Relaxed structures: W2FeB2

In W2FeB2, one B atom in 12 was replaced by C, Al or Se. All runs used one cell of 30 atoms, in which the atoms and the lattice relaxed.

C substituting for B in W2FeB2 (P4/mbm), 1 in 12, spin-polarized, relaxed in r2SCAN:
{"group": "Amm2", "cell": {"a": 9.45, "b": 8.142, "c": 8.112}, "sites": [["B", "2a", 0, 0, 0.1114], ["B", "4c", 0.3335, 0, 0.8873], ["B", "4c", 0.3338, 0, 0.1127], ["B", "4d", 0, 0.113, 0.4995], ["B", "8f", 0.3325, 0.1124, 0.501], ["C", "2a", 0, 0, 0.8921], ["Fe", "4d", 0, 0.2479, 0.2487], ["Fe", "8f", 0.3328, 0.25, 0.2494], ["W", "2b", 0.5, 0, 0.3214], ["W", "2b", 0.5, 0, 0.6786], ["W", "4c", 0.1639, 0, 0.6809], ["W", "4c", 0.1667, 0, 0.3215], ["W", "4e", 0.5, 0.179, 0.9996], ["W", "8f", 0.1664, 0.1778, 0.9987]]}

C substituting for B in W2FeB2 (P4/mbm), 1 in 12, spin-polarized, relaxed in PBEsol:
{"group": "Amm2", "cell": {"a": 9.458, "b": 8.068, "c": 8.039}, "sites": [["B", "2a", 0, 0, 0.1148], ["B", "4c", 0.3334, 0, 0.8851], ["B", "4c", 0.3335, 0, 0.1143], ["B", "4d", 0, 0.1148, 0.4989], ["B", "8f", 0.3324, 0.1145, 0.5015], ["C", "2a", 0, 0, 0.891], ["Fe", "4d", 0, 0.2463, 0.2482], ["Fe", "8f", 0.3326, 0.2499, 0.7492], ["W", "2b", 0.5, 0, 0.3224], ["W", "2b", 0.5, 0, 0.6778], ["W", "4c", 0.163, 0, 0.6801], ["W", "4c", 0.1674, 0, 0.3228], ["W", "4e", 0.5, 0.178, 0.9996], ["W", "8f", 0.1658, 0.1767, 0.9982]]}

Al substituting for B in W2FeB2 (P4/mbm), 1 in 12, spin-polarized, relaxed in r2SCAN:
{"group": "Amm2", "cell": {"a": 9.579, "b": 8.187, "c": 8.246}, "sites": [["Al", "2a", 0, 0, 0.8753], ["B", "2a", 0, 0, 0.1272], ["B", "4c", 0.3339, 0, 0.1129], ["B", "4c", 0.3341, 0, 0.8878], ["B", "4d", 0, 0.1123, 0.5021], ["B", "8f", 0.3383, 0.1127, 0.4965], ["Fe", "4d", 0, 0.2426, 0.2472], ["Fe", "8f", 0.3375, 0.2499, 0.2517], ["W", "2b", 0.5, 0, 0.3207], ["W", "2b", 0.5, 0, 0.6792], ["W", "4c", 0.1695, 0, 0.3222], ["W", "4c", 0.1807, 0, 0.6681], ["W", "4e", 0.5, 0.1777, 0.0011], ["W", "8f", 0.1748, 0.1847, 0.0056]]}

Al substituting for B in W2FeB2 (P4/mbm), 1 in 12, spin-polarized, relaxed in PBEsol:
{"group": "Amm2", "cell": {"a": 9.626, "b": 8.094, "c": 8.153}, "sites": [["Al", "2a", 0, 0, 0.8707], ["B", "2a", 0, 0, 0.1272], ["B", "4c", 0.3343, 0, 0.1153], ["B", "4c", 0.335, 0, 0.8864], ["B", "4d", 0, 0.1151, 0.5037], ["B", "8f", 0.3388, 0.1145, 0.4953], ["Fe", "4d", 0, 0.2409, 0.2461], ["Fe", "8f", 0.3378, 0.2497, 0.2522], ["W", "2b", 0.5, 0, 0.3212], ["W", "2b", 0.5, 0, 0.6782], ["W", "4c", 0.1689, 0, 0.3232], ["W", "4c", 0.1832, 0, 0.6676], ["W", "4e", 0.5, 0.1768, 0.0018], ["W", "8f", 0.1751, 0.1828, 0.006]]}

Se substituting for B in W2FeB2 (P4/mbm), 1 in 12, spin-polarized, relaxed in r2SCAN:
{"group": "Amm2", "cell": {"a": 9.661, "b": 8.139, "c": 8.257}, "sites": [["B", "2a", 0, 0, 0.1421], ["B", "4c", 0.3353, 0, 0.1131], ["B", "4c", 0.3356, 0, 0.8875], ["B", "4d", 0, 0.1119, 0.501], ["B", "8f", 0.34, 0.1132, 0.4957], ["Fe", "4d", 0, 0.2422, 0.2451], ["Fe", "8f", 0.3376, 0.2499, 0.7515], ["Se", "2a", 0, 0, 0.8734], ["W", "2b", 0.5, 0, 0.3196], ["W", "2b", 0.5, 0, 0.678], ["W", "4c", 0.1731, 0, 0.3231], ["W", "4c", 0.1834, 0, 0.6657], ["W", "4e", 0.5, 0.1772, 0.0006], ["W", "8f", 0.1785, 0.1852, 0.0065]]}

Se substituting for B in W2FeB2 (P4/mbm), 1 in 12, spin-polarized, relaxed in PBEsol:
{"group": "Amm2", "cell": {"a": 9.792, "b": 8.011, "c": 8.109}, "sites": [["B", "2a", 0, 0, 0.1409], ["B", "4c", 0.3361, 0, 0.1159], ["B", "4c", 0.3372, 0, 0.8859], ["B", "4d", 0, 0.1159, 0.5015], ["B", "8f", 0.3405, 0.1153, 0.4951], ["Fe", "4d", 0, 0.2441, 0.2418], ["Fe", "8f", 0.3396, 0.249, 0.2525], ["Se", "2a", 0, 0, 0.869], ["W", "2b", 0.5, 0, 0.3209], ["W", "2b", 0.5, 0, 0.6776], ["W", "4c", 0.1722, 0, 0.3242], ["W", "4c", 0.1858, 0, 0.6669], ["W", "4e", 0.5, 0.1765, 0.0018], ["W", "8f", 0.1791, 0.1829, 0.0062]]}
